Relaxed structures: FeAl5

One point defect at a time was put into FeAl5: Al vacancy (2-fold site); Fe vacancy; Al-on-Fe antisite. The perfect cell has 24 atoms. Its lattice was held, and the atoms relaxed.

FeAl5 (I4/mcm), relaxed in r2SCAN (our DFT code):
{"group": "I4/mcm", "cell": {"a": 6.236, "c": 9.526}, "sites": [["Al", "4c", 0, 0, 0], ["Al", "16l", 0.157, 0.343, 0.3526], ["Fe", "4a", 0, 0, 0.25]]}

FeAl5 (I4/mcm), relaxed in PBEsol (VASP):
{"group": "I4/mcm", "cell": {"a": 6.206, "c": 9.581}, "sites": [["Al", "4c", 0, 0, 0], ["Al", "16l", 0.1582, 0.3418, 0.3539], ["Fe", "4a", 0, 0, 0.25]]}

FeAl5 (I4/mcm), relaxed in r2SCAN+rVV10 (our DFT code):
{"group": "I4/mcm", "cell": {"a": 6.224, "c": 9.521}, "sites": [["Al", "4c", 0, 0, 0], ["Al", "16l", 0.1571, 0.3429, 0.3528], ["Fe", "4a", 0, 0, 0.25]]}

A neutral Al vacancy (2-fold site) in FeAl5 (I4/mcm), 24-atom cell, spin-polarized, relaxed in r2SCAN (our DFT code):
{"group": "P4/m", "cell": {"a": 6.236, "c": 9.526}, "sites": [["Al", "1b", 0, 0, 0.5], ["Al", "1c", 0.5, 0.5, 0], ["Al", "1d", 0.5, 0.5, 0.5], ["Al", "8l", 0.1479, 0.6782, 0.1406], ["Al", "8l", 0.1562, 0.3452, 0.3506], ["Fe", "2g", 0, 0, 0.2599], ["Fe", "2h", 0.5, 0.5, 0.2494]]}

A neutral Al vacancy (2-fold site) in FeAl5 (I4/mcm), 24-atom cell, spin-polarized, relaxed in PBEsol (VASP):
{"group": "P4/m", "cell": {"a": 6.206, "c": 9.581}, "sites": [["Al", "1b", 0, 0, 0.5], ["Al", "1c", 0.5, 0.5, 0], ["Al", "1d", 0.5, 0.5, 0.5], ["Al", "8l", 0.1489, 0.6813, 0.1403], ["Al", "8l", 0.1596, 0.3464, 0.3514], ["Fe", "2g", 0, 0, 0.262], ["Fe", "2h", 0.5, 0.5, 0.2464]]}

A neutral Al vacancy (2-fold site) in FeAl5 (I4/mcm), 24-atom cell, spin-polarized, relaxed in r2SCAN+rVV10 (our DFT code):
{"group": "P4/m", "cell": {"a": 6.224, "c": 9.521}, "sites": [["Al", "1b", 0, 0, 0.5], ["Al", "1c", 0.5, 0.5, 0], ["Al", "1d", 0.5, 0.5, 0.5], ["Al", "8l", 0.1479, 0.6785, 0.1404], ["Al", "8l", 0.1563, 0.3452, 0.3508], ["Fe", "2g", 0, 0, 0.2599], ["Fe", "2h", 0.5, 0.5, 0.2494]]}

A neutral Fe vacancy in FeAl5 (I4/mcm), 24-atom cell, relaxed in r2SCAN (our DFT code):
{"group": "P422", "cell": {"a": 6.236, "c": 9.526}, "sites": [["Al", "2g", 0, 0, 0.2438], ["Al", "2h", 0.5, 0.5, 0.2546], ["Al", "8p", 0.1554, 0.3402, 0.3973], ["Al", "8p", 0.1624, 0.3515, 0.107], ["Fe", "1b", 0, 0, 0.5], ["Fe", "1c", 0.5, 0.5, 0], ["Fe", "1d", 0.5, 0.5, 0.5]]}

A neutral Fe vacancy in FeAl5 (I4/mcm), 24-atom cell, relaxed in PBEsol (VASP):
{"group": "P422", "cell": {"a": 6.206, "c": 9.581}, "sites": [["Al", "2g", 0, 0, 0.2436], ["Al", "2h", 0.5, 0.5, 0.2544], ["Al", "8p", 0.1559, 0.34, 0.3962], ["Al", "8p", 0.1624, 0.3508, 0.1074], ["Fe", "1b", 0, 0, 0.5], ["Fe", "1c", 0.5, 0.5, 0], ["Fe", "1d", 0.5, 0.5, 0.5]]}

A neutral Fe vacancy in FeAl5 (I4/mcm), 24-atom cell, relaxed in r2SCAN+rVV10 (our DFT code):
{"group": "P422", "cell": {"a": 6.224, "c": 9.521}, "sites": [["Al", "2g", 0, 0, 0.2438], ["Al", "2h", 0.5, 0.5, 0.2545], ["Al", "8p", 0.1554, 0.3402, 0.3971], ["Al", "8p", 0.1622, 0.3513, 0.107], ["Fe", "1b", 0, 0, 0.5], ["Fe", "1c", 0.5, 0.5, 0], ["Fe", "1d", 0.5, 0.5, 0.5]]}

A neutral Al-on-Fe antisite in FeAl5 (I4/mcm), 24-atom cell, relaxed in r2SCAN (our DFT code):
{"group": "P422", "cell": {"a": 6.236, "c": 9.526}, "sites": [["Al", "1a", 0, 0, 0], ["Al", "2g", 0, 0, 0.2607], ["Al", "2h", 0.5, 0.5, 0.2578], ["Al", "8p", 0.1555, 0.3431, 0.3989], ["Al", "8p", 0.1669, 0.3617, 0.1103], ["Fe", "1b", 0, 0, 0.5], ["Fe", "1c", 0.5, 0.5, 0], ["Fe", "1d", 0.5, 0.5, 0.5]]}

A neutral Al-on-Fe antisite in FeAl5 (I4/mcm), 24-atom cell, relaxed in PBEsol (VASP):
{"group": "P422", "cell": {"a": 6.206, "c": 9.581}, "sites": [["Al", "1a", 0, 0, 0], ["Al", "2g", 0, 0, 0.2603], ["Al", "2h", 0.5, 0.5, 0.2578], ["Al", "8p", 0.1556, 0.3431, 0.3982], ["Al", "8p", 0.1671, 0.3615, 0.1109], ["Fe", "1b", 0, 0, 0.5], ["Fe", "1c", 0.5, 0.5, 0], ["Fe", "1d", 0.5, 0.5, 0.5]]}

A neutral Al-on-Fe antisite in FeAl5 (I4/mcm), 24-atom cell, relaxed in r2SCAN+rVV10 (our DFT code):
{"group": "P422", "cell": {"a": 6.224, "c": 9.521}, "sites": [["Al", "1a", 0, 0, 0], ["Al", "2g", 0, 0, 0.2606], ["Al", "2h", 0.5, 0.5, 0.2578], ["Al", "8p", 0.1554, 0.3431, 0.3988], ["Al", "8p", 0.1669, 0.3615, 0.1104], ["Fe", "1b", 0, 0, 0.5], ["Fe", "1c", 0.5, 0.5, 0], ["Fe", "1d", 0.5, 0.5, 0.5]]}
